Relaxed structures: ScAsO4

In ScAsO4, every Sc atom was replaced by Y, In or Bi. Each began in the structure of ScAsO4, and the atoms and the lattice relaxed within its symmetry.

ScAsO4 (I41/a), relaxed in LDA (our DFT code):
{"group": "I4_1/a", "origin": 2, "cell": {"a": 4.756, "c": 10.508}, "sites": [["As", "4a", 0, 0.25, 0.125], ["O", "16f", 0.1666, 0.4901, 0.793], ["Sc", "4b", 0, 0.25, 0.625]]}

ScAsO4 (I41/a), relaxed in r2SCANh (our DFT code):
{"group": "I4_1/a", "origin": 2, "cell": {"a": 4.792, "c": 10.701}, "sites": [["As", "4a", 0, 0.25, 0.125], ["O", "16f", 0.1628, 0.4915, 0.7952], ["Sc", "4b", 0, 0.25, 0.625]]}

YAsO4 (I41/a), relaxed in HSE06 (our DFT code):
{"group": "I4_1/a", "origin": 2, "cell": {"a": 4.99, "c": 11.205}, "sites": [["As", "4a", 0, 0.25, 0.125], ["O", "16f", 0.1462, 0.4997, 0.7965], ["Y", "4b", 0, 0.25, 0.625]]}

YAsO4 (I41/a), relaxed in LDA (our DFT code):
{"group": "I4_1/a", "origin": 2, "cell": {"a": 4.942, "c": 10.997}, "sites": [["As", "4a", 0, 0.25, 0.125], ["O", "16f", 0.1504, 0.4988, 0.7945], ["Y", "4b", 0, 0.25, 0.625]]}

InAsO4 (I41/a), relaxed in r2SCANh (our DFT code):
{"group": "I4_1/a", "origin": 2, "cell": {"a": 4.817, "c": 11.139}, "sites": [["As", "4a", 0, 0.25, 0.125], ["In", "4b", 0, 0.25, 0.625], ["O", "16f", 0.1629, 0.4948, 0.7973]]}

BiAsO4 (I41/a), relaxed in r2SCANh (our DFT code):
{"group": "I4_1/a", "origin": 2, "cell": {"a": 5.082, "c": 11.657}, "sites": [["As", "4a", 0, 0.25, 0.125], ["Bi", "4b", 0, 0.25, 0.625], ["O", "16f", 0.1396, 0.0047, 0.2022]]}

YAsO4 (I41/a), held on the lattice of ScAsO4, relaxed in HSE06 (our DFT code):
{"group": "I4_1/a", "origin": 2, "cell": {"a": 4.797, "c": 10.729}, "sites": [["As", "4a", 0, 0.25, 0.125], ["O", "16f", 0.1535, 0.4998, 0.7924], ["Y", "4b", 0, 0.25, 0.625]]}

YAsO4 (I41/a), held on the lattice of ScAsO4, relaxed in PBEsol (VASP):
{"group": "I4_1/a", "origin": 2, "cell": {"a": 4.813, "c": 10.669}, "sites": [["As", "4a", 0, 0.25, 0.125], ["O", "16f", 0.1592, 0.4991, 0.7905], ["Y", "4b", 0, 0.25, 0.625]]}

YAsO4 (I41/a), held on the lattice of ScAsO4, relaxed in r2SCAN (our DFT code):
{"group": "I4_1/a", "origin": 2, "cell": {"a": 4.804, "c": 10.735}, "sites": [["As", "4a", 0, 0.25, 0.125], ["O", "16f", 0.1534, 0.4996, 0.7923], ["Y", "4b", 0, 0.25, 0.625]]}

YAsO4 (I41/a), held on the lattice of ScAsO4, relaxed in LDA (our DFT code):
{"group": "I4_1/a", "origin": 2, "cell": {"a": 4.756, "c": 10.507}, "sites": [["As", "4a", 0, 0.25, 0.125], ["O", "16f", 0.1588, 0.0004, 0.2097], ["Y", "4b", 0, 0.25, 0.625]]}

YAsO4 (I41/a), held on the lattice of ScAsO4, relaxed in r2SCANh (our DFT code):
{"group": "I4_1/a", "origin": 2, "cell": {"a": 4.792, "c": 10.701}, "sites": [["As", "4a", 0, 0.25, 0.125], ["O", "16f", 0.1531, 0, 0.2077], ["Y", "4b", 0, 0.25, 0.625]]}
